Orthorhombic TaNbS5 from first principles

This crystal was modelled from TaNbO5 (Cmcm; itself made from Ta2O5 by substitution) by replacing O by S.

PBE: plane-wave DFT (VASP), gave the structure

Computing times, on virtual CPUs of a shared server
Method | k-points | One run
PBE (VASP) | 5×5×4 | 3.1 min on 16 CPUs
r2SCAN+rVV10 (VASP) | 5×5×4 | 8.6 min on 16 CPUs
One run is the wall time to compute the 14-atom cell from scratch, at fixed geometry with those k-points, plus any analysis of its bands, orbitals and charges, which differs between methods.

A machine-learned potential finds that this structure, once disturbed, distorts and gains at least 151 meV per atom. The formation energy's elemental references include the S8 molecule.

data_TaNbS5
_symmetry_space_group_name_H-M 'Cmcm'
_symmetry_Int_Tables_number 63
_cell_length_a 9.195
_cell_length_b 11.415
_cell_length_c 9.195
_cell_angle_alpha 90
_cell_angle_beta 90
_cell_angle_gamma 90
loop_
_atom_site_label
_atom_site_fract_x
_atom_site_fract_y
_atom_site_fract_z
S1 0 0.7491 0.25
S2 0.249 0.4982 0.25
S3 0 0.5 0
S4 0 0 0
Nb1 0 0.0496 0.75
Ta1 0 0.5494 0.25

Ta has 5 S at 2.28 to 2.37 Å; Nb has 5 S at 2.30 to 2.37 Å.

Property | PBE
Formation energy (eV/atom) | −0.516
Volume per atom (Å³) | 34.46

It has no band gap in PBE. The machine-learned potential MACE-MPA-0 has no result, as it relaxes the crystal to another structure.